Crystal record: ZrAuMg4 (P6/mmm)

ZrAuMg4 was modelled from ZrAuZn4 (P6/mmm) by replacing Zn by Mg.

The DFT code relaxed the cell in r2SCAN, with the DFT code's soft PAW datasets, plane waves to 500 eV, Gaussian smearing of 0.1 eV. A copy was also relaxed with the machine-learned potential PET-OMAD-S.

Computing times, on virtual CPUs of a shared Intel Xeon server
Method | k-points | One run
r2SCAN | 10×10×6 | 2.2 min on 1 CPU
r2SCAN+SOC | 10×10×6 | 2.6 min on 2 CPUs
PET-OMAD-S | n/a | under 1 s on 1 CPU
One run is the wall time to compute the 6-atom cell from scratch, at fixed geometry with those k-points, plus any analysis of its bands, orbitals and charges, which differs between methods.

A machine-learned potential finds that this structure, once disturbed, distorts and gains at least 40 meV per atom. The density of states is a broadened average over interpolated bands, and can be 20% or more from the value at the Fermi level itself.

Property | r2SCAN | PET-OMAD-S
Formation energy (eV/atom) | −0.117 | −0.125
Volume per atom (Å³) | 19.90 | 19.45
Density of states at E_F (states/eV per atom) | 0.43 | n/a
Highest phonon at Γ (cm⁻¹) | 325 | 328

It has no band gap in r2SCAN.

At 0 K, r2SCAN finds it unstable, with imaginary vibration at the zone centre (down to 97i cm⁻¹).

The crystal is hexagonal (P6/mmm). Its primitive cell in extended XYZ format, in Å:
6
Lattice="0 -4.1622 2.4031 0 4.1622 2.4031 -5.9698 0 0" pbc="T T T"
Mg -1.526 1.387 2.403
Mg -4.444 -1.387 2.403
Mg -1.526 -1.387 2.403
Mg -4.444 1.387 2.403
Zr 0 0 0
Au -2.985 0 0